Relaxed structures: Pt2SSe3

A uniaxial stress strained Pt2SSe3 along [010]. Positive strain is tensile. Indices refer to the conventional cell of the ordered crystal (P2/m). On the hexagonal axes of the simpler crystal in which S and Se aren't told apart, [010] is of the type <11-20>. The atoms and the rest of the lattice relaxed, so that the only stress is the imposed one.

Pt2SSe3 (P2/m), -1.5% uniaxial strain along [010], relaxed in PBE+D3(BJ) (VASP):
{"group": "P2/m", "cell": {"a": 6.478, "b": 3.664, "c": 9.667, "beta": 90.41}, "sites": [["Pt", "2m", 0.0066, 0, 0.7429], ["Pt", "2n", 0.4982, 0.5, 0.7448], ["S", "2n", 0.171, 0.5, 0.6232], ["Se", "2m", 0.3327, 0, 0.3925], ["Se", "2m", 0.3361, 0, 0.884], ["Se", "2n", 0.1656, 0.5, 0.1256]]}

Pt2SSe3 (P2/m), -3% uniaxial strain along [010], relaxed in PBE+D3(BJ) (VASP):
{"group": "P2/m", "cell": {"a": 6.51, "b": 3.608, "c": 9.755, "beta": 91.12}, "sites": [["Pt", "2m", 0.0072, 0, 0.7426], ["Pt", "2n", 0.4987, 0.5, 0.7445], ["S", "2n", 0.1713, 0.5, 0.6232], ["Se", "2m", 0.3328, 0, 0.3927], ["Se", "2m", 0.337, 0, 0.8838], ["Se", "2n", 0.1649, 0.5, 0.126]]}

Pt2SSe3 (P2/m), -4.5% uniaxial strain along [010], relaxed in PBE+D3(BJ) (VASP):
{"group": "P2/m", "cell": {"a": 6.541, "b": 3.553, "c": 9.854, "beta": 91.87}, "sites": [["Pt", "2m", 0.0078, 0, 0.7423], ["Pt", "2n", 0.4992, 0.5, 0.7443], ["S", "2n", 0.1714, 0.5, 0.6232], ["Se", "2m", 0.3328, 0, 0.3929], ["Se", "2m", 0.3379, 0, 0.8836], ["Se", "2n", 0.1641, 0.5, 0.1263]]}

Pt2SSe3 (P2/m), -4.5% uniaxial strain along [010], other dimensions held, relaxed in PBE+D3(BJ) (VASP):
{"group": "P2/m", "cell": {"a": 6.447, "b": 3.553, "c": 9.596, "beta": 90.26}, "sites": [["Pt", "2m", 0.0073, 0, 0.2576], ["Pt", "2n", 0.4988, 0.5, 0.2555], ["S", "2n", 0.1758, 0.5, 0.3805], ["Se", "2m", 0.3277, 0, 0.6035], ["Se", "2m", 0.3319, 0, 0.1122], ["Se", "2n", 0.1696, 0.5, 0.8778]]}
